Computed properties of Ca4Zn3HgAs4 (P1)

This crystal was built from CaZnAs (C2/m) by replacing 25% of the Zn by Hg in an ordered pattern.

Method
The geometry is from r2SCAN (our DFT code, 500 eV cutoff). Values from the hybrid HSE06 (VASP), PBEsol (our DFT code) and the machine-learned potential PET-MAD-S 1.6+D3(BJ) follow a separate relaxation.

Computing times, on virtual CPUs of a shared AMD EPYC server
Method | k-points | One run
r2SCAN (our DFT code) | 5×4×4 | 3.3 min on 1 CPU
r2SCAN (VASP) | 5×4×4 | not given
PBEsol (our DFT code) | 5×4×4 | 2.2 min on 1 CPU
HISS (our DFT code) | 3×2×2 | 2.1 min on 1 CPU
HSE06 (VASP) | 3×2×2 | not given
PET-MAD-S 1.6+D3(BJ) | n/a | under 1 s on 1 CPU
One run is the wall time to compute the 12-atom cell from scratch, at fixed geometry with those k-points, plus any analysis of its bands, orbitals and charges, which differs between methods. Semilocal runs correct the energies, forces and stresses of HISS (our DFT code) and HSE06 (VASP) for a coarse k-mesh, and a single run's time leaves them out.

Spin-orbit coupling is left out of the properties listed below, though the crystal holds Hg. The HSE06 k-mesh is coarse, which can put its gap about 0.05 eV off.

Structure
The crystal is triclinic (P1). Its primitive cell in extended XYZ format, in Å:
12
Lattice="-5.0652 2.1223 0.0128 1.2039 4.2496 -6.535 1.1983 -4.2526 -6.5381" pbc="T T T"
Ca -1.759 2.093 -11.224
Ca -3.058 2.16 -4.614
Ca -0.948 0.012 -1.851
Ca 0.334 -0.017 -8.45
Hg 0.176 -2.107 -6.077
Zn -0.037 2.102 -6.106
Zn -2.681 4.219 -6.95
Zn -2.448 0.019 -6.982
As -1.791 2.124 -8.222
As -3.093 2.117 -1.66
As -0.963 0.096 -4.819
As 0.287 -0.1 -11.406

Properties
Property | r2SCAN | HSE06 | PBEsol | PET-MAD-S 1.6+D3(BJ)
Band gap (eV) | 0.68 | 0.90 | 0.38 | n/a
Formation energy (eV/atom) | −0.882 | −0.832 | −0.753 | −0.882
Volume per atom (Å³) | 23.45 | 23.78 | 22.80 | 22.93
Bulk modulus (GPa) | n/a | n/a | 55 | 54
Harmonic-mean electron mass (m_e) | 0.321 | n/a | 0.308 | n/a
Harmonic-mean hole mass (m_e) | 0.58 | n/a | 0.62 | n/a

In r2SCAN the gap is indirect.

Stability
At 0 K, r2SCAN finds no imaginary vibration at the zone centre. Its r2SCAN energy of mixing from CaZnAs and CaHgAs in the C2/m structure is −8 meV/atom.